Relaxed structures: GeSi8C

In GeSi8C, one Ge atom in 4 was replaced by Al, As or Sn. All runs used one cell of 40 atoms, in which the atoms and the lattice relaxed.

GeSi8C (Cm), relaxed in r2SCAN+SOC:
{"group": "Cm", "cell": {"a": 19.36, "b": 3.696, "c": 5.234, "beta": 105.65}, "sites": [["C", "2a", 0.4006, 0.5, 0.1617], ["Ge", "2a", 0.3077, 0, 0.5603], ["Si", "2a", 0.0919, 0, 0.34], ["Si", "2a", 0.1004, 0.5, 0.084], ["Si", "2a", 0.1981, 0, 0.6823], ["Si", "2a", 0.2069, 0.5, 0.9543], ["Si", "2a", 0.3166, 0.5, 0.2897], ["Si", "2a", 0.4016, 0, 0.9663], ["Si", "2a", 0.4832, 0.5, 0.465], ["Si", "2a", 0.493, 0, 0.7463]]}

GeSi8C (started in Cm), relaxed in HISS:
40
Lattice="-1.4213 -7.3511 5.0205 1.4217 -7.3512 -5.0205 8.2161 1.8375 5.0325" pbc="T T T"
C 2.824 -7.351 -3.205
Si 1.037 -7.351 -2.517
Si 4.022 -7.351 -1.717
Si 0.472 -9.189 -1.203
Si 0.472 -5.514 -1.203
Si 0.472 -1.838 -1.203
Ge 3.791 -9.189 -0.273
Ge 3.791 -5.513 -0.273
Si 1.67 -12.864 0.817
Si 1.67 -9.189 0.817
Si 1.67 -5.513 0.817
Si 7.644 -5.514 0.79
Si 1.67 -1.838 0.817
Si 5.414 -9.189 1.45
Si 5.414 -5.514 1.45
Si 5.414 -1.838 1.45
C 1.403 -11.027 1.816
C 1.403 -7.351 1.816
C 1.402 -3.676 1.816
Si -0.385 -11.027 2.504
Si -0.385 -7.351 2.504
Si -0.385 -3.676 2.504
Si 4.882 -11.027 2.715
Si 4.882 -7.351 2.715
Si 4.882 -3.676 2.715
Si 4.882 0 2.715
Si 2.6 -11.026 3.304
Si 2.6 -7.351 3.304
Si 2.6 -3.675 3.304
Si -0.949 -5.514 3.818
Si 6.442 -11.027 4.446
Si 6.441 -7.351 4.446
Si 6.441 -3.676 4.446
Si 6.441 0 4.446
Ge 2.37 -9.189 4.747
Ge 2.37 -5.513 4.747
Si 6.223 -9.189 5.81
Si 6.223 -5.513 5.81
Si 6.223 -1.838 5.81
Si 3.992 -5.514 6.47

Al substituting for Ge in GeSi8C (Cm), 1 in 4, relaxed in r2SCAN:
40
Lattice="-1.4396 -7.319 5.0849 1.4387 -7.321 -5.0881 8.2762 1.8315 5.0872" pbc="T T T"
C 2.853 -7.344 -3.289
Si 1.067 -7.314 -2.564
Si 4.072 -7.297 -1.814
Si 0.459 -9.13 -1.212
Si 0.505 -5.493 -1.188
Si 0.461 -1.848 -1.213
Ge 3.814 -9.115 -0.269
Al 3.838 -5.492 -0.216
Si 1.668 -12.811 0.799
Si 1.662 -9.138 0.814
Si 7.729 -5.487 0.813
Si 1.665 -1.839 0.814
Si 1.682 -5.487 0.869
Si 5.464 -9.132 1.446
Si 5.466 -1.849 1.448
Si 5.514 -5.485 1.485
C 1.398 -10.965 1.795
C 1.382 -7.353 1.859
C 1.384 -3.628 1.86
Si -0.391 -10.99 2.525
Si -0.411 -7.337 2.539
Si -0.408 -3.637 2.545
Si 4.911 -10.972 2.734
Si 4.923 -0.008 2.737
Si 4.922 -7.316 2.766
Si 4.926 -3.663 2.776
Si 2.62 -10.999 3.271
Si 2.616 -7.336 3.327
Si 2.618 -3.64 3.329
Si -0.974 -5.49 3.86
Si 6.484 -10.985 4.476
Si 6.482 -7.325 4.503
Si 6.51 -3.646 4.493
Si 6.483 0.005 4.488
Ge 2.377 -9.186 4.817
Ge 2.374 -5.489 4.81
Si 6.268 -9.166 5.886
Si 6.263 -5.483 5.882
Si 6.268 -1.82 5.891
Si 4.021 -5.485 6.528

Al substituting for Ge in GeSi8C (Cm), 1 in 4, relaxed in PBEsol:
40
Lattice="-1.4381 -7.2708 5.0802 1.4386 -7.2716 -5.0812 8.2664 1.8178 5.0796" pbc="T T T"
C 2.853 -7.291 -3.298
Si 1.082 -7.262 -2.559
Si 4.062 -7.24 -1.823
Si 0.461 -9.066 -1.202
Si 0.521 -5.456 -1.171
Si 0.464 -1.838 -1.204
Ge 3.8 -9.046 -0.266
Al 3.82 -5.455 -0.205
Si 1.658 -12.726 0.814
Si 1.652 -9.077 0.827
Si 7.738 -5.449 0.816
Si 1.657 -1.828 0.827
Si 1.673 -5.453 0.897
Si 5.465 -9.073 1.438
Si 5.468 -1.841 1.441
Si 5.521 -5.45 1.476
C 1.396 -10.891 1.779
C 1.38 -7.302 1.85
C 1.382 -3.604 1.851
Si -0.377 -10.92 2.524
Si -0.402 -7.29 2.539
Si -0.399 -3.612 2.545
Si 4.893 -10.899 2.729
Si 4.911 -0.008 2.73
Si 4.907 -7.267 2.761
Si 4.911 -3.641 2.772
Si 2.606 -10.937 3.258
Si 2.606 -7.291 3.318
Si 2.607 -3.614 3.32
Si -0.971 -5.454 3.863
Si 6.474 -10.914 4.458
Si 6.472 -7.28 4.491
Si 6.509 -3.622 4.474
Si 6.474 0.004 4.473
Ge 2.365 -9.132 4.815
Ge 2.36 -5.453 4.809
Si 6.272 -9.11 5.887
Si 6.268 -5.445 5.88
Si 6.27 -1.811 5.889
Si 4.024 -5.448 6.513

Al substituting for Ge in GeSi8C (Cm), 1 in 4, relaxed in r2SCAN+SOC:
40
Lattice="-1.4394 -7.3187 5.0843 1.4388 -7.321 -5.0879 8.276 1.8315 5.0869" pbc="T T T"
C 2.853 -7.345 -3.29
Si 1.068 -7.314 -2.564
Si 4.071 -7.296 -1.814
Si 0.46 -9.131 -1.212
Si 0.505 -5.493 -1.188
Si 0.461 -1.848 -1.214
Ge 3.815 -9.116 -0.269
Al 3.837 -5.492 -0.217
Si 1.669 -12.811 0.798
Si 1.663 -9.137 0.813
Si 7.729 -5.487 0.813
Si 1.666 -1.838 0.813
Si 1.683 -5.486 0.869
Si 5.463 -9.132 1.446
Si 5.466 -1.849 1.449
Si 5.513 -5.484 1.483
C 1.398 -10.966 1.795
C 1.382 -7.353 1.859
C 1.384 -3.629 1.86
Si -0.391 -10.99 2.524
Si -0.411 -7.336 2.538
Si -0.408 -3.637 2.544
Si 4.911 -10.973 2.734
Si 4.922 -0.008 2.737
Si 4.922 -7.315 2.766
Si 4.926 -3.663 2.775
Si 2.621 -10.997 3.271
Si 2.617 -7.335 3.326
Si 2.618 -3.639 3.329
Si -0.974 -5.49 3.86
Si 6.484 -10.985 4.475
Si 6.482 -7.325 4.503
Si 6.51 -3.645 4.493
Si 6.483 0.006 4.488
Ge 2.378 -9.185 4.817
Ge 2.374 -5.49 4.809
Si 6.267 -9.166 5.885
Si 6.262 -5.483 5.882
Si 6.267 -1.821 5.89
Si 4.02 -5.485 6.528

Al substituting for Ge in GeSi8C (Cm), 1 in 4, relaxed in HSE06:
40
Lattice="-1.4395 -7.2898 5.0863 1.4397 -7.2899 -5.0865 8.2641 1.8224 5.0826" pbc="T T T"
C 2.85 -7.308 -3.293
Si 1.074 -7.282 -2.559
Si 4.064 -7.265 -1.823
Si 0.463 -9.091 -1.21
Si 0.511 -5.47 -1.184
Si 0.464 -1.84 -1.212
Ge 3.806 -9.074 -0.265
Al 3.825 -5.468 -0.21
Si 1.659 -12.758 0.808
Si 1.653 -9.101 0.821
Si 7.729 -5.464 0.812
Si 1.658 -1.832 0.821
Si 1.675 -5.468 0.88
Si 5.462 -9.096 1.441
Si 5.464 -1.845 1.442
Si 5.513 -5.466 1.474
C 1.393 -10.918 1.789
C 1.378 -7.32 1.856
C 1.379 -3.614 1.856
Si -0.385 -10.946 2.53
Si -0.406 -7.307 2.544
Si -0.404 -3.624 2.549
Si 4.897 -10.926 2.736
Si 4.911 -0.008 2.737
Si 4.912 -7.285 2.766
Si 4.916 -3.651 2.774
Si 2.609 -10.961 3.262
Si 2.608 -7.308 3.318
Si 2.61 -3.626 3.319
Si -0.972 -5.467 3.863
Si 6.475 -10.943 4.472
Si 6.474 -7.297 4.499
Si 6.504 -3.633 4.487
Si 6.476 0.003 4.483
Ge 2.368 -9.15 4.821
Ge 2.365 -5.467 4.815
Si 6.265 -9.13 5.887
Si 6.261 -5.462 5.882
Si 6.264 -1.815 5.89
Si 4.021 -5.464 6.524

As substituting for Ge in GeSi8C (Cm), 1 in 4, relaxed in r2SCAN:
40
Lattice="-1.4204 -7.4417 5.0002 1.416 -7.4415 -5.001 8.2549 1.8631 5.0289" pbc="T T T"
C 2.827 -7.404 -3.189
Si 1.034 -7.442 -2.498
Si 4.036 -7.466 -1.723
Si 0.497 -9.313 -1.201
Si 0.475 -5.579 -1.21
Ge 3.775 -9.303 -0.264
As 3.783 -5.579 -0.269
Si 1.659 -13.022 0.847
Si 7.673 -5.581 0.788
Si 1.66 -9.298 0.853
Si 1.615 -5.581 0.852
Si 1.662 -1.867 0.854
Si 5.427 -9.305 1.444
Si 5.431 -1.849 1.445
Si 5.439 -5.581 1.478
C 1.412 -11.196 1.812
C 1.421 -7.424 1.787
C 1.423 -3.739 1.787
Si -0.382 -11.159 2.498
Si -0.377 -7.433 2.492
Si -0.375 -3.733 2.49
Si 4.916 -11.173 2.714
Si 4.891 -7.455 2.716
Si 4.895 -3.704 2.713
Si 4.915 0.015 2.716
Si 2.621 -11.134 3.277
Si 2.606 -7.439 3.291
Si 2.609 -3.721 3.29
Si -0.923 -9.295 3.804
Si -0.932 -5.582 3.807
Si 6.481 -11.154 4.444
Si 6.489 -7.436 4.427
Si 6.476 -3.725 4.44
Si 6.489 -0.003 4.439
Ge 2.358 -9.298 4.737
Ge 2.364 -5.579 4.733
Si 6.252 -9.29 5.798
Si 6.259 -5.585 5.796
Si 6.254 -1.862 5.798
Si 4.019 -5.581 6.435

As substituting for Ge in GeSi8C (Cm), 1 in 4, relaxed in PBEsol:
40
Lattice="-1.4147 -7.4059 4.9893 1.4176 -7.406 -4.9885 8.2436 1.8496 5.0174" pbc="T T T"
C 2.828 -7.376 -3.189
Si 1.045 -7.409 -2.49
Si 4.029 -7.434 -1.722
Si 0.506 -9.27 -1.191
Si 0.481 -5.552 -1.204
Ge 3.764 -9.262 -0.256
As 3.773 -5.555 -0.267
Si 7.674 -5.558 0.792
Si 1.657 -12.96 0.86
Si 1.653 -9.258 0.87
Si 1.608 -5.555 0.862
Si 1.651 -1.854 0.871
Si 5.433 -9.265 1.437
Si 5.433 -1.842 1.437
Si 5.44 -5.558 1.473
C 1.417 -11.137 1.801
C 1.423 -7.392 1.775
C 1.424 -3.719 1.775
Si -0.366 -11.103 2.495
Si -0.362 -7.398 2.487
Si -0.362 -3.716 2.484
Si 4.909 -11.124 2.709
Si 4.879 -7.425 2.709
Si 4.881 -3.687 2.705
Si 4.9 0.012 2.71
Si 2.62 -11.081 3.266
Si 2.599 -7.407 3.278
Si 2.601 -3.703 3.276
Si -0.911 -9.248 3.803
Si -0.922 -5.555 3.804
Si 6.478 -11.102 4.43
Si 6.484 -7.403 4.407
Si 6.469 -3.711 4.421
Si 6.481 -0.005 4.42
Ge 2.348 -9.255 4.733
Ge 2.355 -5.555 4.724
Si 6.26 -9.245 5.79
Si 6.265 -5.562 5.787
Si 6.257 -1.857 5.788
Si 4.024 -5.558 6.415

As substituting for Ge in GeSi8C (Cm), 1 in 4, relaxed in r2SCAN+SOC:
40
Lattice="-1.4208 -7.4427 4.9993 1.4149 -7.4424 -5.0003 8.2552 1.8643 5.0287" pbc="T T T"
C 2.826 -7.403 -3.189
Si 1.033 -7.443 -2.498
Si 4.034 -7.466 -1.722
Si 0.497 -9.314 -1.201
Si 0.474 -5.58 -1.21
Ge 3.774 -9.304 -0.264
As 3.783 -5.579 -0.269
Si 1.658 -13.023 0.847
Si 7.672 -5.581 0.788
Si 1.659 -9.299 0.853
Si 1.614 -5.582 0.852
Si 1.662 -1.867 0.854
Si 5.426 -9.305 1.444
Si 5.43 -1.849 1.445
Si 5.438 -5.58 1.478
C 1.411 -11.197 1.811
C 1.42 -7.425 1.787
C 1.423 -3.739 1.786
Si -0.383 -11.161 2.497
Si -0.377 -7.434 2.491
Si -0.375 -3.734 2.489
Si 4.915 -11.174 2.713
Si 4.891 -7.455 2.716
Si 4.895 -3.703 2.713
Si 4.915 0.016 2.716
Si 2.62 -11.135 3.276
Si 2.605 -7.439 3.291
Si 2.608 -3.722 3.29
Si -0.923 -9.296 3.803
Si -0.932 -5.583 3.807
Si 6.48 -11.155 4.444
Si 6.489 -7.437 4.426
Si 6.476 -3.725 4.44
Si 6.489 -0.002 4.439
Ge 2.357 -9.299 4.736
Ge 2.364 -5.58 4.732
Si 6.251 -9.29 5.797
Si 6.259 -5.585 5.796
Si 6.254 -1.862 5.798
Si 4.018 -5.581 6.435

As substituting for Ge in GeSi8C (Cm), 1 in 4, relaxed in HSE06:
40
Lattice="-1.4168 -7.4314 4.9961 1.4172 -7.4316 -4.996 8.2305 1.8576 5.0195" pbc="T T T"
C 2.822 -7.396 -3.191
Si 1.039 -7.432 -2.494
Si 4.022 -7.458 -1.725
Si 0.505 -9.301 -1.197
Si 0.48 -5.571 -1.209
Ge 3.763 -9.293 -0.263
As 3.77 -5.573 -0.272
Si 7.659 -5.576 0.784
Si 1.653 -13.004 0.855
Si 1.653 -9.288 0.865
Si 1.608 -5.574 0.858
Si 1.652 -1.861 0.867
Si 5.419 -9.296 1.44
Si 5.419 -1.848 1.44
Si 5.423 -5.576 1.471
C 1.41 -11.181 1.806
C 1.419 -7.415 1.779
C 1.419 -3.735 1.779
Si -0.373 -11.143 2.498
Si -0.368 -7.423 2.49
Si -0.367 -3.728 2.488
Si 4.903 -11.161 2.708
Si 4.877 -7.448 2.708
Si 4.879 -3.7 2.704
Si 4.898 0.013 2.71
Si 2.61 -11.121 3.271
Si 2.594 -7.431 3.282
Si 2.595 -3.717 3.281
Si -0.913 -9.281 3.803
Si -0.924 -5.574 3.804
Si 6.468 -11.14 4.436
Si 6.475 -7.427 4.416
Si 6.46 -3.723 4.43
Si 6.473 -0.005 4.429
Ge 2.346 -9.286 4.734
Ge 2.353 -5.574 4.726
Si 6.243 -9.277 5.789
Si 6.248 -5.58 5.788
Si 6.242 -1.862 5.789
Si 4.009 -5.576 6.427

Sn substituting for Ge in GeSi8C (Cm), 1 in 4, relaxed in r2SCAN:
40
Lattice="-1.4329 -7.4238 5.0614 1.4337 -7.4245 -5.0622 8.2834 1.8559 5.0738" pbc="T T T"
C 2.852 -7.463 -3.271
Si 1.068 -7.424 -2.549
Si 4.087 -7.516 -1.817
Si 0.468 -9.259 -1.214
Si 0.487 -5.572 -1.209
Si 0.47 -1.872 -1.22
Ge 3.811 -9.293 -0.276
Sn 3.858 -5.569 -0.249
Si 1.669 -12.993 0.811
Si 1.663 -9.26 0.814
Si 7.747 -5.566 0.799
Si 1.664 -1.874 0.813
Si 1.59 -5.57 0.885
Si 5.469 -9.261 1.44
Si 5.472 -1.878 1.44
Si 5.566 -5.567 1.597
C 1.401 -11.099 1.789
C 1.382 -7.433 1.849
C 1.383 -3.703 1.851
Si -0.385 -11.142 2.52
Si -0.413 -7.434 2.534
Si -0.41 -3.694 2.544
Si 4.935 -11.114 2.713
Si 4.944 -0.022 2.714
Si 4.922 -7.445 2.777
Si 4.921 -3.691 2.779
Si 2.64 -11.046 3.242
Si 2.609 -7.416 3.329
Si 2.609 -3.72 3.331
Si -0.962 -5.568 3.842
Si 6.497 -11.139 4.469
Si 6.497 -7.437 4.506
Si 6.508 -3.696 4.493
Si 6.498 -0.002 4.476
Ge 2.379 -9.267 4.785
Ge 2.374 -5.568 4.786
Si 6.286 -9.302 5.864
Si 6.265 -5.564 5.859
Si 6.281 -1.842 5.867
Si 4.016 -5.566 6.512

Sn substituting for Ge in GeSi8C (Cm), 1 in 4, relaxed in PBEsol:
40
Lattice="-1.4282 -7.3948 5.0494 1.4292 -7.3913 -5.0439 8.272 1.8458 5.0622" pbc="T T T"
C 2.848 -7.424 -3.269
Si 1.077 -7.39 -2.534
Si 4.078 -7.484 -1.818
Si 0.463 -9.217 -1.202
Si 0.49 -5.547 -1.197
Si 0.467 -1.863 -1.209
Ge 3.793 -9.253 -0.267
Sn 3.85 -5.544 -0.239
Si 1.657 -12.941 0.835
Si 1.647 -9.22 0.834
Si 7.745 -5.541 0.807
Si 1.65 -1.867 0.831
Si 1.582 -5.549 0.9
Si 5.468 -9.221 1.431
Si 5.472 -1.875 1.43
Si 5.568 -5.544 1.598
C 1.402 -11.06 1.774
C 1.385 -7.404 1.834
C 1.385 -3.687 1.831
Si -0.369 -11.098 2.522
Si -0.4 -7.406 2.532
Si -0.395 -3.679 2.544
Si 4.922 -11.068 2.705
Si 4.934 -0.024 2.704
Si 4.906 -7.418 2.774
Si 4.904 -3.674 2.774
Si 2.635 -11 3.227
Si 2.599 -7.389 3.315
Si 2.599 -3.705 3.313
Si -0.956 -5.547 3.839
Si 6.481 -11.094 4.458
Si 6.481 -7.409 4.501
Si 6.496 -3.68 4.481
Si 6.483 -0.004 4.465
Ge 2.367 -9.233 4.78
Ge 2.363 -5.546 4.776
Si 6.29 -9.268 5.864
Si 6.267 -5.54 5.854
Si 6.286 -1.836 5.863
Si 4.02 -5.545 6.488

Sn substituting for Ge in GeSi8C (Cm), 1 in 4, relaxed in r2SCAN+SOC:
40
Lattice="-1.4326 -7.4241 5.0603 1.4329 -7.4247 -5.0611 8.2827 1.8562 5.0734" pbc="T T T"
C 2.847 -7.461 -3.266
Si 1.063 -7.425 -2.545
Si 4.086 -7.515 -1.815
Si 0.466 -9.26 -1.214
Si 0.489 -5.569 -1.206
Si 0.468 -1.873 -1.219
Ge 3.808 -9.294 -0.276
Sn 3.858 -5.569 -0.248
Si 1.673 -12.995 0.809
Si 1.658 -9.262 0.814
Si 7.745 -5.566 0.8
Si 1.662 -1.87 0.813
Si 1.594 -5.571 0.889
Si 5.469 -9.262 1.439
Si 5.472 -1.877 1.439
Si 5.565 -5.567 1.597
C 1.401 -11.103 1.788
C 1.382 -7.435 1.848
C 1.382 -3.701 1.846
Si -0.385 -11.141 2.519
Si -0.413 -7.438 2.535
Si -0.409 -3.693 2.544
Si 4.934 -11.115 2.712
Si 4.945 -0.021 2.715
Si 4.923 -7.445 2.777
Si 4.919 -3.691 2.777
Si 2.641 -11.048 3.241
Si 2.608 -7.416 3.329
Si 2.607 -3.72 3.327
Si -0.962 -5.568 3.84
Si 6.495 -11.139 4.468
Si 6.496 -7.437 4.507
Si 6.506 -3.696 4.492
Si 6.497 -0.001 4.477
Ge 2.378 -9.269 4.783
Ge 2.377 -5.567 4.783
Si 6.286 -9.302 5.864
Si 6.265 -5.564 5.86
Si 6.283 -1.842 5.866
Si 4.016 -5.566 6.51
